Computed properties of Mn3Pd3SiGe2 (P-62m)

This crystal was built from MnPdGe (P-62m) by replacing 33.3% of the Ge by Si in an ordered pattern.

Method
We optimised the atoms and lattice with plane-wave LDA in VASP, keeping the symmetry. We then ran PBE (GPAW) on the result. For comparison we relaxed it with the machine-learned potential MACE-MPA-0 and r2SCAN (VASP).

Computing times, on virtual CPUs of a shared server
Method | k-points | One run
LDA (VASP) | 5×5×10 | not given
PBE (GPAW) | 5×5×10 | 5.8 min on 2 CPUs
r2SCAN (VASP) | 5×5×10 | not given
MACE-MPA-0 | n/a | under 1 s on 1 CPU
One run is the wall time to compute the 9-atom cell from scratch, at fixed geometry with those k-points, plus any analysis of its bands, orbitals and charges, which differs between methods.

The density of states is a broadened average over interpolated bands, and can be 20% or more from the value at the Fermi level itself. The formation energy's elemental references include antiferromagnetic fcc Mn. Bulk Mn3Pd3SiGe2 was computed with parallel spins. At its relaxed geometry under LDA, one antiparallel start ends about 180 meV per magnetic atom higher, and no other order was tried.

Structure
The crystal is hexagonal (P-62m). Its primitive cell in extended XYZ format, in Å:
9
Lattice="6.4692 0 0 -3.2346 5.6025 0 0 0 3.3947" pbc="T T T"
Mn -1.945 3.37 1.697
Mn 1.289 2.233 1.697
Mn 3.891 0 1.697
Si 0 0 1.697
Ge 3.235 1.867 0
Ge 0 3.735 0
Pd -0.837 1.45 0
Pd 2.397 4.152 0
Pd 1.675 0 0

Properties
Property | LDA | MACE-MPA-0 | r2SCAN | PBE
Formation energy (eV/atom) | −0.250 | −0.372 | −0.476 | n/a
Spin moment per atom (μB) | 1.02 | n/a | 1.22 | 1.04
Volume per atom (Å³) | 13.67 | 14.77 | 15.03 | n/a
Bulk modulus (GPa) | n/a | 124 | n/a | n/a
Density of states within 0.4 eV of E_F (states/eV per atom) | 0.51 | n/a | 0.40 | 0.43

It has no band gap in LDA, and the states at the Fermi level are mainly Mn d.

Stability
At 0 K, MACE-MPA-0 finds it unstable, with imaginary vibration in a supercell of 18 atoms (down to 41i cm⁻¹).